Relaxed structures: Au3Ag2

In Au3Ag2, every Ag atom was replaced by Zn, Pd, Cd or Hg. Each began in the structure of Au3Ag2, and the atoms and the lattice relaxed within its symmetry.

Au3Ag2 (I4/mmm), relaxed in r2SCAN:
{"group": "I4/mmm", "cell": {"a": 2.88, "c": 20.971}, "sites": [["Ag", "4e", 0, 0, 0.4001], ["Au", "2a", 0, 0, 0], ["Au", "4e", 0, 0, 0.199]]}

Au3Ag2 (I4/mmm), relaxed in HSE06:
{"group": "I4/mmm", "cell": {"a": 2.887, "c": 21.062}, "sites": [["Ag", "4e", 0, 0, 0.3999], ["Au", "2a", 0, 0, 0], ["Au", "4e", 0, 0, 0.1996]]}

Au3Zn2 (I4/mmm), relaxed in PBEsol:
{"group": "I4/mmm", "cell": {"a": 3.006, "c": 17.317}, "sites": [["Au", "2a", 0, 0, 0], ["Au", "4e", 0, 0, 0.1919], ["Zn", "4e", 0, 0, 0.402]]}

Au3Pd2 (I4/mmm), relaxed in PBEsol:
{"group": "I4/mmm", "cell": {"a": 2.833, "c": 19.875}, "sites": [["Au", "2a", 0, 0, 0], ["Au", "4e", 0, 0, 0.1974], ["Pd", "4e", 0, 0, 0.4011]]}

Au3Cd2 (I4/mmm), unstable to distortion according to a learned potential, relaxed in PBEsol (doubtful: it relaxed to a cell whose proportions differ from the given one's by over 8%):
{"group": "I4/mmm", "cell": {"a": 3.096, "c": 18.72}, "sites": [["Au", "2a", 0, 0, 0], ["Au", "4e", 0, 0, 0.2004], ["Cd", "4e", 0, 0, 0.3987]]}

Au3Hg2 (I4/mmm), unstable to distortion according to a learned potential, relaxed in PBEsol:
{"group": "I4/mmm", "cell": {"a": 3.023, "c": 20.161}, "sites": [["Au", "2a", 0, 0, 0], ["Au", "4e", 0, 0, 0.2024], ["Hg", "4e", 0, 0, 0.3981]]}

Au3Hg2 (I4/mmm), unstable to distortion according to a learned potential, relaxed in HSE06:
{"group": "I4/mmm", "cell": {"a": 3.026, "c": 20.836}, "sites": [["Au", "2a", 0, 0, 0], ["Au", "4e", 0, 0, 0.2026], ["Hg", "4e", 0, 0, 0.3978]]}

Au3Cd2 (I4/mmm), held on the lattice of Au3Ag2, relaxed in r2SCAN:
{"group": "I4/mmm", "cell": {"a": 2.88, "c": 20.968}, "sites": [["Au", "2a", 0, 0, 0], ["Au", "4e", 0, 0, 0.1994], ["Cd", "4e", 0, 0, 0.3991]]}

Au3Cd2 (I4/mmm), held on the lattice of Au3Ag2, relaxed in PBEsol:
{"group": "I4/mmm", "cell": {"a": 2.853, "c": 20.664}, "sites": [["Au", "2a", 0, 0, 0], ["Au", "4e", 0, 0, 0.1997], ["Cd", "4e", 0, 0, 0.3991]]}
